Relaxed structures: RbMg4ScAs4

Biaxial strain was applied to RbMg4ScAs4 in the (001) plane. Positive strain is tensile. Indices refer to the conventional cell of the ordered crystal (P2/m). The atoms and the rest of the lattice relaxed, so that the only stress is the imposed one.

RbMg4ScAs4 (P2/m), +1% biaxial strain in the (001) plane, relaxed in PBEsol (VASP):
{"group": "P2/m", "cell": {"a": 7.127, "b": 4.367, "c": 7.596, "beta": 90.38}, "sites": [["As", "2m", 0.2251, 0, 0.3591], ["As", "2n", 0.2732, 0.5, 0.8153], ["Mg", "2m", 0.3834, 0, 0.6692], ["Mg", "2n", 0.3502, 0.5, 0.1673], ["Rb", "1a", 0, 0, 0], ["Sc", "1f", 0, 0.5, 0.5]]}

RbMg4ScAs4 (P2/m), +2% biaxial strain in the (001) plane, relaxed in PBEsol (VASP):
{"group": "P2/m", "cell": {"a": 7.198, "b": 4.41, "c": 7.545, "beta": 90.19}, "sites": [["As", "2m", 0.2258, 0, 0.3599], ["As", "2n", 0.2745, 0.5, 0.8151], ["Mg", "2m", 0.3843, 0, 0.6711], ["Mg", "2n", 0.3506, 0.5, 0.1685], ["Rb", "1a", 0, 0, 0], ["Sc", "1f", 0, 0.5, 0.5]]}

RbMg4ScAs4 (P2/m), +3% biaxial strain in the (001) plane, relaxed in PBEsol (VASP):
{"group": "P2/m", "cell": {"a": 7.268, "b": 4.453, "c": 7.494, "beta": 90.01}, "sites": [["As", "2m", 0.2265, 0, 0.3606], ["As", "2n", 0.2759, 0.5, 0.8148], ["Mg", "2m", 0.3853, 0, 0.673], ["Mg", "2n", 0.3509, 0.5, 0.1696], ["Rb", "1a", 0, 0, 0], ["Sc", "1f", 0, 0.5, 0.5]]}

RbMg4ScAs4 (P2/m), +3% biaxial strain in the (001) plane, other dimensions held, relaxed in PBEsol (VASP):
{"group": "P2/m", "cell": {"a": 7.268, "b": 4.453, "c": 7.647, "beta": 90.59}, "sites": [["As", "2m", 0.2262, 0, 0.3602], ["As", "2n", 0.2765, 0.5, 0.8149], ["Mg", "2m", 0.3832, 0, 0.6704], ["Mg", "2n", 0.3513, 0.5, 0.1687], ["Rb", "1a", 0, 0, 0], ["Sc", "1f", 0, 0.5, 0.5]]}
